Relaxed structures: Ti4AlGeN2

Films of Ti4AlGeN2 with (11-20) faces were cut to different thicknesses. Each has the bulk's composition, and bare surfaces. Indices refer to the conventional cell of the ordered crystal (P-6m2). The in-plane lattice was held at the bulk's, and all atoms relaxed.

Ti4AlGeN2 (P-6m2), relaxed in PBEsol:
{"group": "P-6m2", "cell": {"a": 2.977, "c": 13.2}, "sites": [["Al", "1a", 0, 0, 0], ["Ge", "1d", "1/3", "2/3", 0.5], ["N", "2i", "2/3", "1/3", 0.255], ["Ti", "2g", 0, 0, 0.3434], ["Ti", "2h", "1/3", "2/3", 0.1689]]}

The (11-20) surface of Ti4AlGeN2 (P-6m2), 4.5 Å film, relaxed in r2SCAN:
24
Lattice="13.2664 0 0 0 5.1873 0 0 0 15.9768" pbc="T T F"
Ti 4.404 2.684 6.541
Ti 8.862 2.684 6.541
N 3.417 4.339 6.54
N 9.849 4.339 6.54
Ti 2.304 0.725 6.579
Ti 10.963 0.725 6.579
Ge 6.633 1.206 6.596
Al 0 2.418 6.605
N 3.391 1.701 7.988
N 9.875 1.701 7.988
Ti 2.239 3.442 7.988
Ti 11.027 3.442 7.988
Ge 6.633 3.492 7.988
Al 0 5.051 7.988
Ti 4.595 5.183 7.988
Ti 8.672 5.183 7.988
Ti 2.304 0.725 9.397
Ti 10.963 0.725 9.397
Ge 6.633 1.206 9.381
Al 0 2.418 9.372
Ti 4.404 2.684 9.436
Ti 8.862 2.684 9.436
N 3.417 4.339 9.437
N 9.849 4.339 9.437

The (11-20) surface of Ti4AlGeN2 (P-6m2), 4.5 Å film, relaxed in PBEsol:
24
Lattice="13.2002 0 0 0 5.1555 0 0 0 15.9768" pbc="T T F"
N 3.381 4.306 6.53
N 9.819 4.306 6.53
Ti 2.259 0.703 6.614
Ti 10.942 0.703 6.614
Ge 6.6 1.146 6.64
Al 0 2.413 6.604
Ti 4.417 2.692 6.604
Ti 8.783 2.692 6.604
Ti 4.536 0.02 7.988
Ti 8.665 0.02 7.988
N 3.351 1.695 7.988
N 9.849 1.695 7.988
Ti 2.231 3.416 7.988
Ti 10.969 3.416 7.988
Ge 6.6 3.524 7.988
Al 0 5.005 7.988
Ge 6.6 1.146 9.336
Ti 2.259 0.703 9.363
Ti 10.942 0.703 9.363
Al 0 2.413 9.373
Ti 4.417 2.692 9.372
Ti 8.783 2.692 9.372
N 3.381 4.306 9.447
N 9.819 4.306 9.447

The (11-20) surface of Ti4AlGeN2 (P-6m2), 6.0 Å film, relaxed in r2SCAN:
32
Lattice="13.2664 0 0 0 5.1873 0 0 0 17.4652" pbc="T T F"
Ge 6.633 1.204 6.216
Ti 4.474 2.683 6.453
Ti 8.792 2.683 6.453
Ti 2.363 0.733 6.564
Ti 10.903 0.733 6.564
N 3.455 4.34 6.565
N 9.811 4.34 6.565
Al 0 2.394 6.799
Ge 6.633 3.405 7.727
Ti 4.689 0.049 7.909
Ti 8.577 0.049 7.909
Al 0 5.044 7.904
N 3.515 1.749 7.954
N 9.751 1.749 7.954
Ti 2.335 3.443 8.023
Ti 10.931 3.443 8.023
Ti 2.335 0.85 9.442
Ti 10.931 0.85 9.442
N 3.515 4.342 9.511
N 9.751 4.342 9.511
Al 0 2.45 9.561
Ti 4.689 2.642 9.556
Ti 8.577 2.642 9.556
Ge 6.633 0.812 9.738
Al 0 4.988 10.666
N 3.455 1.746 10.9
N 9.811 1.746 10.9
Ti 2.363 3.326 10.902
Ti 10.903 3.326 10.902
Ti 4.474 0.09 11.013
Ti 8.792 0.09 11.013
Ge 6.633 3.798 11.25

The (11-20) surface of Ti4AlGeN2 (P-6m2), 6.0 Å film, relaxed in PBEsol:
32
Lattice="13.2002 0 0 0 5.1555 0 0 0 17.4652" pbc="T T F"
Ge 6.6 1.134 6.337
Ti 4.467 2.673 6.499
Ti 8.733 2.673 6.499
Ti 2.338 0.727 6.58
Ti 10.863 0.727 6.58
N 3.418 4.307 6.564
N 9.782 4.307 6.564
Al 0 2.398 6.778
Ge 6.6 3.445 7.759
Ti 4.617 0.041 7.94
Ti 8.583 0.041 7.94
Al 0 5.022 7.91
N 3.466 1.736 7.957
N 9.734 1.736 7.957
Ti 2.312 3.421 8.025
Ti 10.888 3.421 8.025
Ti 2.312 0.843 9.44
Ti 10.888 0.843 9.44
Ti 4.617 2.619 9.525
Ti 8.583 2.619 9.525
N 3.466 4.314 9.508
N 9.734 4.314 9.508
Al 0 2.444 9.556
Ge 6.6 0.867 9.706
Al 0 4.976 10.687
N 3.418 1.729 10.901
N 9.782 1.729 10.901
Ti 2.338 3.305 10.885
Ti 10.863 3.305 10.885
Ti 4.467 0.095 10.967
Ti 8.733 0.095 10.967
Ge 6.6 3.712 11.128

The (11-20) surface of Ti4AlGeN2 (P-6m2), 7.4 Å film, relaxed in r2SCAN:
40
Lattice="13.2664 0 0 0 5.1873 0 0 0 18.9536" pbc="T T F"
Ge 6.633 1.155 6.387
Ti 4.451 2.68 6.487
Ti 8.816 2.68 6.487
N 3.406 4.328 6.539
N 9.86 4.328 6.539
Ti 2.319 0.742 6.568
Ti 10.948 0.742 6.568
Al 0 2.441 6.741
Ge 6.633 3.465 7.752
Ti 4.616 0.019 7.91
Ti 8.65 0.019 7.91
N 3.436 1.726 7.958
N 9.83 1.726 7.958
Ti 2.277 3.435 7.973
Ti 10.99 3.435 7.973
Al 0 5.082 7.987
Ti 2.305 0.845 9.477
Ti 10.962 0.845 9.477
Ge 6.633 0.937 9.477
Al 0 2.576 9.477
Ti 4.567 2.61 9.477
Ti 8.699 2.61 9.477
N 3.469 4.338 9.477
N 9.797 4.338 9.477
Ti 4.616 0.019 11.044
Ti 8.65 0.019 11.044
N 3.436 1.726 10.996
N 9.83 1.726 10.996
Ti 2.277 3.435 10.98
Ti 10.99 3.435 10.98
Al 0 5.082 10.967
Ge 6.633 3.465 11.201
Al 0 2.441 12.213
Ti 2.319 0.742 12.385
Ti 10.948 0.742 12.385
N 3.406 4.328 12.414
N 9.86 4.328 12.414
Ti 4.451 2.68 12.467
Ti 8.816 2.68 12.467
Ge 6.633 1.155 12.566

The (11-20) surface of Ti4AlGeN2 (P-6m2), 7.4 Å film, relaxed in PBEsol:
40
Lattice="13.2002 0 0 0 5.1555 0 0 0 18.9536" pbc="T T F"
Ge 6.6 1.099 6.467
Ti 4.447 2.667 6.531
Ti 8.754 2.667 6.531
N 3.385 4.296 6.545
N 9.815 4.296 6.545
Ti 2.3 0.733 6.585
Ti 10.9 0.733 6.585
Al 0 2.453 6.713
Ge 6.6 3.466 7.799
Ti 4.563 0.022 7.939
Ti 8.637 0.022 7.939
N 3.401 1.717 7.964
N 9.8 1.717 7.964
Ti 2.263 3.413 7.981
Ti 10.937 3.413 7.981
Al 0 5.06 7.98
Ti 2.287 0.844 9.477
Ti 10.913 0.844 9.477
Ge 6.6 0.933 9.477
Al 0 2.555 9.477
Ti 4.527 2.592 9.477
Ti 8.673 2.592 9.477
N 3.425 4.306 9.477
N 9.776 4.306 9.477
Ti 4.563 0.022 11.014
Ti 8.637 0.022 11.014
N 3.401 1.717 10.99
N 9.8 1.717 10.99
Ti 2.263 3.413 10.973
Ti 10.937 3.413 10.973
Al 0 5.06 10.973
Ge 6.6 3.466 11.154
Al 0 2.453 12.24
Ti 2.3 0.733 12.369
Ti 10.9 0.733 12.369
Ti 4.447 2.667 12.422
Ti 8.754 2.667 12.422
N 3.385 4.296 12.409
N 9.815 4.296 12.409
Ge 6.6 1.099 12.486
